Relaxed structures: V4GaS8

Biaxial strain was applied to V4GaS8 in the (110) plane. Positive strain is tensile. The atoms and the rest of the lattice relaxed, so that the only stress is the imposed one.

V4GaS8 (F-43m), spin-polarized, relaxed in PBEsol (GPAW):
{"group": "F-43m", "cell": {"a": 9.583}, "sites": [["Ga", "4a", 0, 0, 0], ["S", "16e", 0.1306, 0.1306, 0.3694], ["S", "16e", 0.1377, 0.1377, 0.8623], ["V", "16e", 0.1058, 0.1058, 0.6058]]}

V4GaS8 (F-43m), -0.8% biaxial strain in the (110) plane, spin-polarized, relaxed in PBEsol (GPAW):
{"group": "Imm2", "cell": {"a": 6.722, "b": 6.809, "c": 9.507}, "sites": [["Ga", "2a", 0, 0, 0.9989], ["S", "4c", 0.2235, 0.5, 0.6371], ["S", "4c", 0.2378, 0.5, 0.1321], ["S", "4d", 0, 0.2606, 0.3682], ["S", "4d", 0, 0.2758, 0.8628], ["V", "4c", 0.2114, 0, 0.3943], ["V", "4d", 0, 0.2111, 0.6061]]}
